Relaxed structures: Nb2Mn3Pt

One point defect at a time was put into Nb2Mn3Pt: Mn-on-Nb antisite; Pt-on-Nb antisite; Mn-on-Pt antisite. The perfect cell has 24 atoms. Its lattice was held, and the atoms relaxed.

Nb2Mn3Pt (R-3m), relaxed in PBEsol:
{"group": "R-3m", "cell": {"a": 4.728, "c": 12.619}, "sites": [["Mn", "9d", 0, 0.5, 0.5], ["Nb", "6c", 0, 0, 0.3824], ["Pt", "3a", 0, 0, 0]]}

A neutral Mn-on-Nb antisite in Nb2Mn3Pt (R-3m), 24-atom cell, spin-polarized, relaxed in PBEsol:
{"group": "R3m", "cell": {"a": 9.456, "c": 12.619}, "sites": [["Mn", "3a", 0, 0, 0.3855], ["Mn", "9b", 0.0831, 0.1661, 0.1664], ["Mn", "9b", 0.1665, 0.0833, 0.8334], ["Mn", "18c", 0.0854, 0.4179, 0.1655], ["Nb", "3a", 0, 0, 0.6136], ["Nb", "9b", 0.0002, 0.5001, 0.3824], ["Nb", "9b", 0.169, 0.338, 0.9531], ["Pt", "3a", 0, 0, 0.9991], ["Pt", "9b", 0.0041, 0.502, 0.0009]]}

A neutral Mn-on-Nb antisite in Nb2Mn3Pt (R-3m), 24-atom cell, spin-polarized, relaxed in r2SCAN (doubtful):
{"group": "R3m", "cell": {"a": 9.464, "c": 12.823}, "sites": [["Mn", "3a", 0, 0, 0.38], ["Mn", "9b", 0.0834, 0.1667, 0.1656], ["Mn", "9b", 0.1659, 0.0829, 0.8335], ["Mn", "18c", 0.0012, 0.253, 0.4991], ["Nb", "3a", 0, 0, 0.6116], ["Nb", "9b", 0.0013, 0.5006, 0.3823], ["Nb", "9b", 0.1688, 0.3375, 0.9573], ["Pt", "3a", 0, 0, 0.9992], ["Pt", "9b", 0.0016, 0.5008, 0.9993]]}

A neutral Pt-on-Nb antisite in Nb2Mn3Pt (R-3m), 24-atom cell, relaxed in PBEsol:
{"group": "R3m", "cell": {"a": 9.456, "c": 12.619}, "sites": [["Mn", "9b", 0.0842, 0.1684, 0.1705], ["Mn", "9b", 0.1641, 0.082, 0.8377], ["Mn", "18c", 0.0818, 0.415, 0.1625], ["Nb", "3a", 0, 0, 0.6031], ["Nb", "9b", 0.1677, 0.3354, 0.7179], ["Nb", "9b", 0.1701, 0.3401, 0.9562], ["Pt", "3a", 0, 0, 0.0042], ["Pt", "3a", 0, 0, 0.3706], ["Pt", "9b", 0.1718, 0.3436, 0.3334]]}

A neutral Pt-on-Nb antisite in Nb2Mn3Pt (R-3m), 24-atom cell, relaxed in r2SCAN:
{"group": "R3m", "cell": {"a": 9.464, "c": 12.823}, "sites": [["Mn", "9b", 0.0844, 0.1688, 0.172], ["Mn", "9b", 0.1645, 0.0822, 0.8393], ["Mn", "18c", 0.0806, 0.4133, 0.1607], ["Nb", "3a", 0, 0, 0.5962], ["Nb", "9b", 0.1679, 0.3358, 0.7218], ["Nb", "9b", 0.1703, 0.3406, 0.956], ["Pt", "3a", 0, 0, 0.0056], ["Pt", "3a", 0, 0, 0.3697], ["Pt", "9b", 0.174, 0.348, 0.3325]]}

A neutral Mn-on-Pt antisite in Nb2Mn3Pt (R-3m), 24-atom cell, spin-polarized, relaxed in PBEsol:
{"group": "R-3m", "cell": {"a": 9.456, "c": 12.619}, "sites": [["Mn", "3a", 0, 0, 0], ["Mn", "18g", 0, 0.2504, 0.5], ["Mn", "18h", 0.0819, 0.1638, 0.1625], ["Nb", "6c", 0, 0, 0.3823], ["Nb", "18h", 0.0031, 0.5016, 0.6188], ["Pt", "9e", 0, 0.5, 0]]}

A neutral Mn-on-Pt antisite in Nb2Mn3Pt (R-3m), 24-atom cell, spin-polarized, relaxed in r2SCAN (doubtful):
{"group": "R-3m", "cell": {"a": 9.464, "c": 12.823}, "sites": [["Mn", "3a", 0, 0, 0], ["Mn", "18g", 0, 0.2486, 0.5], ["Mn", "18h", 0.083, 0.1659, 0.1636], ["Nb", "6c", 0, 0, 0.3795], ["Nb", "18h", 0.0058, 0.5029, 0.619], ["Pt", "9e", 0, 0.5, 0]]}
